Relaxed structures: K2SnTe3

Films of K2SnTe3 with (001) faces were cut to different thicknesses. Each has the bulk's composition, and bare surfaces. The in-plane lattice was held at the bulk's, and all atoms relaxed.

K2SnTe3 (Cmce), relaxed in PBE (Quantum ESPRESSO):
{"group": "Cmce", "cell": {"a": 23.375, "b": 8.783, "c": 8.827}, "sites": [["K", "8d", 0.0781, 0, 0], ["K", "8d", 0.2355, 0, 0], ["Sn", "8d", 0.084, 0, 0.5], ["Te", "8f", 0, 0.1685, 0.6687], ["Te", "16g", 0.1493, 0.1867, 0.3134]]}

The (001) surface of K2SnTe3 (Cmce), 4.4 Å film, relaxed in PBE (Quantum ESPRESSO):
12
Lattice="12.4861 -0.003 0 -3.0885 8.2241 0 0 0 16.288" pbc="T T F"
Te -1.052 2.801 6.573
Te 7.088 4.582 6.692
Te 1.046 7.005 6.692
K 1.644 0.617 8.144
K 5.324 1.999 8.144
Sn 9.117 3.424 8.144
Sn 0.281 4.797 8.144
K 4.074 6.222 8.144
K 7.754 7.604 8.144
Te 8.352 1.216 9.596
Te 2.31 3.639 9.596
Te -2.037 5.424 9.715

The (001) surface of K2SnTe3 (Cmce), 8.8 Å film, relaxed in PBE (Quantum ESPRESSO):
24
Lattice="12.4861 -0.003 0 -3.0885 8.2241 0 0 0 20.7125" pbc="T T F"
Te 7.064 4.493 6.536
Te 1.122 6.954 6.536
Te -1.052 2.802 6.6
K 5.278 1.899 8.101
Sn 9.086 3.49 8.092
Sn 0.261 4.868 8.092
K 4.174 6.177 8.101
K 1.73 0.577 8.243
K 7.716 7.517 8.243
Te 8.317 1.317 9.676
Te 2.27 3.737 9.676
Te -2.066 5.5 9.666
Te -0.521 1.388 11.047
Te 6.773 5.429 11.037
Te 0.725 7.849 11.037
K 9.26 3.405 12.469
K 0.186 4.689 12.469
Sn 1.805 0.755 12.62
K 5.719 2.065 12.611
K 3.733 6.011 12.611
Sn 7.542 7.602 12.62
Te -2.596 6.914 14.113
Te 8.609 0.381 14.177
Te 2.666 2.842 14.177

The (001) surface of K2SnTe3 (Cmce), 13.3 Å film, relaxed in PBE (Quantum ESPRESSO):
36
Lattice="12.4861 -0.003 0 -3.0885 8.2241 0 0 0 25.1369" pbc="T T F"
Te 7.06 4.517 6.545
Te 1.109 6.975 6.545
Te -1.071 2.852 6.636
K 5.269 1.923 8.098
Sn 9.067 3.535 8.136
Sn 0.245 4.914 8.136
K 4.165 6.201 8.098
K 1.701 0.636 8.207
K 7.699 7.58 8.207
Te 8.305 1.346 9.702
Te 2.259 3.768 9.702
Te -2.086 5.554 9.693
Te 6.704 5.466 10.915
Te 0.753 7.923 10.915
Te -0.522 1.391 11.075
Sn 1.835 0.689 12.568
K 5.789 2.174 12.568
K 9.22 3.462 12.568
K 0.178 4.759 12.568
K 3.609 6.047 12.568
Sn 7.563 7.532 12.568
Te -2.566 6.833 14.062
Te 8.644 0.298 14.222
Te 2.694 2.755 14.222
Te -1.003 2.67 15.444
Te 7.138 4.453 15.435
Te 1.092 6.875 15.435
K 1.699 0.641 16.93
K 7.697 7.585 16.93
K 5.233 2.02 17.039
Sn 9.153 3.307 17.001
Sn 0.331 4.686 17.001
K 4.128 6.298 17.039
Te -2.017 5.372 18.501
Te 8.288 1.247 18.592
Te 2.338 3.704 18.592
